Relaxed structures: HfPtSe3Te

Biaxial strain was applied to HfPtSe3Te in the (0001) plane. Positive strain is tensile. The atoms and the rest of the lattice relaxed, so that the only stress is the imposed one.

HfPtSe3Te (P3m1), -2% biaxial strain in the (0001) plane, relaxed in PBE+D3(BJ) (VASP):
{"group": "P3m1", "cell": {"a": 3.716, "c": 11.598}, "sites": [["Hf", "1a", 0, 0, 0.4942], ["Pt", "1a", 0, 0, 0.0098], ["Se", "1b", "1/3", "2/3", 0.3575], ["Se", "1c", "2/3", "1/3", 0.1264], ["Se", "1c", "2/3", "1/3", 0.6321], ["Te", "1b", "1/3", "2/3", 0.8801]]}

HfPtSe3Te (P3m1), -1% biaxial strain in the (0001) plane, relaxed in PBE+D3(BJ) (VASP):
{"group": "P3m1", "cell": {"a": 3.753, "c": 11.501}, "sites": [["Hf", "1a", 0, 0, 0.4944], ["Pt", "1a", 0, 0, 0.0094], ["Se", "1b", "1/3", "2/3", 0.3581], ["Se", "1c", "2/3", "1/3", 0.1252], ["Se", "1c", "2/3", "1/3", 0.632], ["Te", "1b", "1/3", "2/3", 0.8809]]}

HfPtSe3Te (P3m1), +1% biaxial strain in the (0001) plane, relaxed in PBE+D3(BJ) (VASP):
{"group": "P3m1", "cell": {"a": 3.829, "c": 11.301}, "sites": [["Hf", "1a", 0, 0, 0.4947], ["Pt", "1a", 0, 0, 0.0086], ["Se", "1b", "1/3", "2/3", 0.3592], ["Se", "1c", "2/3", "1/3", 0.1231], ["Se", "1c", "2/3", "1/3", 0.632], ["Te", "1b", "1/3", "2/3", 0.8824]]}

HfPtSe3Te (P3m1), +2% biaxial strain in the (0001) plane, relaxed in PBE+D3(BJ) (VASP):
{"group": "P3m1", "cell": {"a": 3.867, "c": 11.2}, "sites": [["Hf", "1a", 0, 0, 0.4948], ["Pt", "1a", 0, 0, 0.0082], ["Se", "1b", "1/3", "2/3", 0.3598], ["Se", "1c", "2/3", "1/3", 0.1222], ["Se", "1c", "2/3", "1/3", 0.6319], ["Te", "1b", "1/3", "2/3", 0.8831]]}

HfPtSe3Te (P3m1), +2% biaxial strain in the (0001) plane, other dimensions held, relaxed in PBE+D3(BJ) (VASP):
{"group": "P3m1", "cell": {"a": 3.867, "c": 11.401}, "sites": [["Hf", "1a", 0, 0, 0.4949], ["Pt", "1a", 0, 0, 0.0081], ["Se", "1b", "1/3", "2/3", 0.3619], ["Se", "1c", "2/3", "1/3", 0.1206], ["Se", "1c", "2/3", "1/3", 0.6297], ["Te", "1b", "1/3", "2/3", 0.8848]]}
